Relaxed structures: SrV2O6

Films of SrV2O6 with (110) faces were cut to different thicknesses. Each has the bulk's composition, and bare surfaces. Indices refer to the conventional cell of the ordered crystal (C2/m). The in-plane lattice was held at the bulk's, and all atoms relaxed.

SrV2O6 (C2/m), relaxed in LDA (SIESTA):
{"group": "C2/m", "cell": {"a": 9.032, "b": 3.609, "c": 7.246, "beta": 110.19}, "sites": [["O", "4i", 0.0093, 0, 0.6717], ["O", "4i", 0.1869, 0.5, 0.1488], ["O", "4i", 0.1927, 0.5, 0.5608], ["Sr", "2a", 0, 0, 0], ["V", "4i", 0.1779, 0, 0.623]]}

The (110) surface of SrV2O6 (C2/m), 6.7 Å film, relaxed in r2SCAN (our DFT code):
18
Lattice="7.3956 0.058 0 -1.5823 4.732 0 0 0 18.4824" pbc="T T F"
O 5.361 3.785 6.646
O 2.507 3.499 6.724
O 1.943 0.53 7.089
O 4.529 1.35 7.287
V 4.091 2.992 7.35
Sr -0.336 1.455 7.357
V 1.537 4.514 7.911
O 0.743 3.249 8.704
O 4.012 3.555 8.974
O 3.417 0.731 9.508
O 6.686 1.037 9.778
V 4.309 4.504 10.572
V 3.338 1.293 11.132
Sr 0.369 2.772 11.125
O 2.9 2.936 11.196
O 5.486 3.756 11.393
O 2.067 0.501 11.837
O 4.921 0.787 11.758

The (110) surface of SrV2O6 (C2/m), 6.7 Å film, relaxed in PBEsol (our DFT code):
18
Lattice="7.3447 0 0 -1.6084 4.7082 0 0 0 18.4824" pbc="T T F"
O 5.289 3.73 6.635
O 2.447 3.443 6.702
O 1.921 0.512 7.101
O 4.492 1.288 7.302
V 4.024 2.933 7.345
Sr -0.348 1.438 7.384
V 1.509 4.47 7.899
O 0.722 3.206 8.712
O 3.942 3.503 8.959
O 3.403 0.693 9.524
O 6.623 0.989 9.77
V 4.227 4.434 10.583
V 3.321 1.262 11.138
Sr 0.348 2.757 11.098
O 2.853 2.907 11.18
O 5.423 3.683 11.381
O 2.055 0.466 11.848
O 4.898 0.753 11.78

The (110) surface of SrV2O6 (C2/m), 6.7 Å film, relaxed in LDA (SIESTA):
18
Lattice="7.2461 0.0217 0 -1.5725 4.6021 0 0 0 18.4824" pbc="T T F"
O 2.44 3.287 6.649
O 5.313 3.625 6.685
O 1.972 0.467 7.223
O 4.512 1.197 7.33
V 4.006 2.829 7.328
Sr -0.26 1.441 7.353
V 1.631 4.303 7.96
O 0.866 3.049 8.798
O 3.767 3.459 8.9
O 3.491 0.668 9.582
O 6.393 1.078 9.684
V 4.056 4.426 10.522
Sr 0.272 2.664 11.129
V 3.253 1.298 11.154
O 2.747 2.929 11.153
O 5.287 3.659 11.26
O 1.946 0.502 11.797
O 4.819 0.84 11.833

The (110) surface of SrV2O6 (C2/m), 10.0 Å film, relaxed in r2SCAN (our DFT code):
27
Lattice="7.3956 0.058 0 -1.5823 4.732 0 0 0 21.8309" pbc="T T F"
O 5.321 3.819 6.511
O 2.43 3.495 6.555
V 4.043 2.967 7.149
Sr -0.216 1.397 7.274
O 4.657 1.389 7.307
O 2.169 0.706 7.462
V 1.735 4.426 8.033
O 0.781 3.189 8.624
O 3.699 3.633 8.696
O 6.823 0.791 9.726
O 3.82 0.419 9.868
V 4.122 4.47 10.386
O 2.442 2.513 10.938
Sr 0.022 2.819 10.915
O 4.998 3.182 10.892
V 3.318 1.225 11.445
O 5.202 0.544 11.963
O 2.199 0.172 12.105
O 3.741 2.062 13.135
O -0.736 2.448 13.207
V 5.704 1.269 13.798
O 6.853 0.257 14.369
O 2.783 4.306 14.523
Sr 0.26 4.24 14.556
V 3.397 2.728 14.682
O 2.118 1.876 15.32
O 5.01 2.2 15.276

The (110) surface of SrV2O6 (C2/m), 10.0 Å film, relaxed in PBEsol (our DFT code) (doubtful: this method may have relaxed the cell to another structure than the given one):
27
Lattice="7.3447 0 0 -1.6084 4.7082 0 0 0 21.8309" pbc="T T F"
O 4.99 3.621 6.442
O 2.279 3.56 6.558
V 3.874 2.687 7.228
O 2.444 1.082 7.272
Sr -0.053 1.142 7.447
O 4.836 1.297 7.585
V 1.753 4.478 7.927
O 0.535 3.459 8.535
O 3.524 3.529 8.698
O 6.792 0.658 9.786
O 3.792 0.441 9.882
V 4.016 4.329 10.434
O 2.424 2.582 10.933
Sr 0 2.797 10.915
O 4.921 3.012 10.898
V 3.329 1.265 11.396
O 5.161 0.445 11.949
O 2.161 0.227 12.045
O 3.821 2.065 13.133
O -0.535 2.134 13.296
V 5.591 1.116 13.904
O 2.509 4.297 14.246
Sr 0.053 4.451 14.383
V 3.471 2.907 14.603
O 4.901 4.511 14.559
O 5.066 2.034 15.273
O 2.355 1.973 15.389

The (110) surface of SrV2O6 (C2/m), 10.0 Å film, relaxed in LDA (SIESTA) (doubtful: this method may have relaxed the cell to another structure than the given one):
27
Lattice="7.2461 0.0217 0 -1.5725 4.6021 0 0 0 21.8309" pbc="T T F"
O 5.044 3.497 6.472
O 2.336 3.447 6.568
O 2.504 1.062 7.249
V 3.907 2.582 7.249
Sr 0.054 1.028 7.524
O 4.863 1.201 7.647
V 1.818 4.346 7.939
O 0.548 3.371 8.537
O 3.534 3.424 8.713
O 3.765 0.464 9.865
O 6.755 0.578 9.852
V 3.957 4.186 10.477
Sr 0.008 2.737 10.915
O 2.418 2.654 10.876
O 4.845 2.841 10.955
V 3.306 1.309 11.353
O 2.08 0.315 11.979
O 5.07 0.429 11.966
O 3.729 2.071 13.118
O -0.532 2.102 13.293
V 5.445 1.149 13.892
O 2.4 4.294 14.184
Sr -0.037 4.445 14.307
V 3.356 2.913 14.582
O 4.759 4.433 14.582
O 4.927 2.048 15.263
O 2.219 1.998 15.359

The (110) surface of SrV2O6 (C2/m), 13.4 Å film, relaxed in r2SCAN (our DFT code):
36
Lattice="7.3956 0.058 0 -1.5823 4.732 0 0 0 25.1794" pbc="T T F"
O 5.082 3.633 6.374
O 2.407 3.681 6.534
O 2.644 1.202 7.218
V 4.028 2.697 7.233
Sr 0.142 0.94 7.483
O 5.035 1.394 7.683
V 1.885 4.533 7.897
O 0.525 3.608 8.356
O 3.605 3.612 8.658
O 3.841 0.372 9.936
O 6.958 0.605 9.881
V 4.07 4.397 10.418
Sr -0.14 3.029 10.72
O 2.228 2.356 10.92
O 4.786 2.966 10.86
V 3.282 1.235 11.486
O 5.208 0.39 11.977
O 2.273 0.084 12.146
O -0.636 2.23 13.033
O 3.826 1.982 13.203
V 5.751 1.137 13.693
O 2.665 4.138 14.319
O 5.223 4.748 14.259
Sr 0.195 4.018 14.46
V 3.38 2.707 14.762
O 5.192 2 15.243
O 2.075 1.767 15.298
O 3.846 3.492 16.522
O -0.47 3.438 16.823
V 5.566 2.571 17.282
O 3.998 0.978 17.497
Sr 1.495 1.374 17.696
V 3.423 4.407 17.947
O 6.39 1.17 17.962
O 5.044 3.423 18.646
O 2.369 3.471 18.806

The (110) surface of SrV2O6 (C2/m), 13.4 Å film, relaxed in PBEsol (our DFT code):
36
Lattice="7.3447 0 0 -1.6084 4.7082 0 0 0 25.1794" pbc="T T F"
O 4.974 3.573 6.4
O 2.303 3.585 6.549
O 2.499 1.114 7.229
V 3.891 2.642 7.232
Sr 0.004 0.983 7.488
O 4.882 1.293 7.637
V 1.771 4.471 7.909
O 0.474 3.484 8.421
O 3.513 3.519 8.687
O 6.8 0.604 9.843
O 3.753 0.378 9.908
V 3.988 4.272 10.431
Sr -0.032 2.913 10.783
O 4.869 2.939 10.893
O 2.373 2.526 10.967
V 3.295 1.228 11.455
O 5.102 0.345 11.957
O 2.156 0.179 12.088
O -0.548 2.104 13.091
O 3.851 1.938 13.223
V 5.658 1.056 13.724
O 4.971 4.466 14.212
O 2.476 4.053 14.286
Sr 0.032 4.079 14.396
V 3.357 2.72 14.749
O 2.153 1.68 15.337
O 5.2 1.906 15.272
O 3.832 3.473 16.493
O -0.474 3.508 16.758
V 5.573 2.521 17.27
O 4.071 0.991 17.543
Sr 1.604 1.301 17.691
V 3.454 4.35 17.947
O 6.454 1.17 17.95
O 5.042 3.407 18.631
O 2.371 3.419 18.78

The (110) surface of SrV2O6 (C2/m), 13.4 Å film, relaxed in LDA (SIESTA):
36
Lattice="7.2461 0.0217 0 -1.5725 4.6021 0 0 0 25.1794" pbc="T T F"
O 5.006 3.459 6.442
O 2.341 3.47 6.567
O 2.529 1.081 7.225
V 3.905 2.543 7.261
Sr 0.091 0.882 7.589
O 4.88 1.201 7.718
V 1.81 4.335 7.933
O 0.458 3.391 8.415
O 3.5 3.41 8.712
O 3.696 0.359 9.92
O 6.771 0.51 9.942
V 3.92 4.119 10.475
Sr -0.076 2.917 10.772
O 2.321 2.528 10.927
O 4.771 2.741 10.921
V 3.265 1.247 11.445
O 5.024 0.287 11.99
O 2.138 0.215 12.133
O -0.544 2.024 13.046
O 3.816 1.975 13.19
V 5.575 1.014 13.734
O 2.496 4.122 14.258
O 4.947 4.335 14.253
Sr 0.097 3.925 14.407
V 3.347 2.744 14.705
O 2.069 1.751 15.238
O 5.144 1.902 15.26
O 3.767 3.453 16.467
O -0.437 3.45 16.765
V 5.457 2.529 17.247
O 3.96 1.06 17.461
Sr 1.503 1.357 17.591
V 3.363 4.32 17.918
O 6.311 1.18 17.954
O 4.926 3.394 18.612
O 2.261 3.404 18.737
